Relaxed structures: Ti3Pt

In Ti3Pt, every Ti atom was replaced by Al, V or Ga. Each began in the structure of Ti3Pt, and the atoms and the lattice relaxed within its symmetry.

Al3Pt (Pm-3n), relaxed in PBEsol (VASP):
{"group": "Pm-3n", "cell": {"a": 4.939}, "sites": [["Al", "6d", 0, 0.25, 0.5], ["Pt", "2a", 0, 0, 0]]}

Al3Pt (Pm-3n), relaxed in LDA (Quantum ESPRESSO):
{"group": "Pm-3n", "cell": {"a": 4.901}, "sites": [["Al", "6d", 0, 0.25, 0.5], ["Pt", "2a", 0, 0, 0]]}

Ga3Pt (Pm-3n), unstable to distortion according to a learned potential, relaxed in PBEsol (VASP):
{"group": "Pm-3n", "cell": {"a": 4.989}, "sites": [["Ga", "6d", 0, 0.25, 0.5], ["Pt", "2a", 0, 0, 0]]}

Ga3Pt (Pm-3n), unstable to distortion according to a learned potential, relaxed in LDA (Quantum ESPRESSO):
{"group": "Pm-3n", "cell": {"a": 4.936}, "sites": [["Ga", "6d", 0, 0.25, 0.5], ["Pt", "2a", 0, 0, 0]]}

Ga3Pt (Pm-3n), held on the lattice of Ti3Pt, relaxed in PBEsol (VASP):
{"group": "Pm-3n", "cell": {"a": 4.979}, "sites": [["Ga", "6d", 0, 0.25, 0.5], ["Pt", "2a", 0, 0, 0]]}

Ga3Pt (Pm-3n), held on the lattice of Ti3Pt, relaxed in LDA (Quantum ESPRESSO):
{"group": "Pm-3n", "cell": {"a": 4.933}, "sites": [["Ga", "6d", 0, 0.25, 0.5], ["Pt", "2a", 0, 0, 0]]}
